Relaxed structures: SrMnNiGe2

In SrMnNiGe2, every Ge atom was replaced by Si or Ga. Each began in the structure of SrMnNiGe2, and the atoms and the lattice relaxed within its symmetry.

SrMnNiGe2 (C2), spin-polarized, relaxed in PBEsol:
{"group": "C2", "cell": {"a": 5.772, "b": 16.924, "c": 6.089, "beta": 117.94}, "sites": [["Ge", "4c", 0.1271, 0.4997, 0.2537], ["Ge", "4c", 0.1312, 0.8344, 0.2694], ["Ge", "4c", 0.1387, 0.1658, 0.2839], ["Mn", "2b", 0, 0.0775, 0.5], ["Mn", "2b", 0, 0.4186, 0.5], ["Mn", "2b", 0, 0.9196, 0.5], ["Ni", "2b", 0, 0.2528, 0.5], ["Ni", "2b", 0, 0.5812, 0.5], ["Ni", "2b", 0, 0.7503, 0.5], ["Sr", "2a", 0, 0.0013, 0], ["Sr", "2a", 0, 0.3304, 0], ["Sr", "2a", 0, 0.6684, 0]]}

SrMnNiSi2 (C2), held on the lattice of SrMnNiGe2, spin-polarized, relaxed in PBEsol:
{"group": "C2", "cell": {"a": 5.772, "b": 16.923, "c": 6.089, "beta": 117.94}, "sites": [["Mn", "2b", 0, 0.0786, 0.5], ["Mn", "2b", 0, 0.4191, 0.5], ["Mn", "2b", 0, 0.9196, 0.5], ["Ni", "2b", 0, 0.2516, 0.5], ["Ni", "2b", 0, 0.5813, 0.5], ["Ni", "2b", 0, 0.75, 0.5], ["Si", "4c", 0.1349, 0.4997, 0.2676], ["Si", "4c", 0.1439, 0.8347, 0.2908], ["Si", "4c", 0.1492, 0.1657, 0.3048], ["Sr", "2a", 0, 0.0009, 0], ["Sr", "2a", 0, 0.3304, 0], ["Sr", "2a", 0, 0.6684, 0]]}
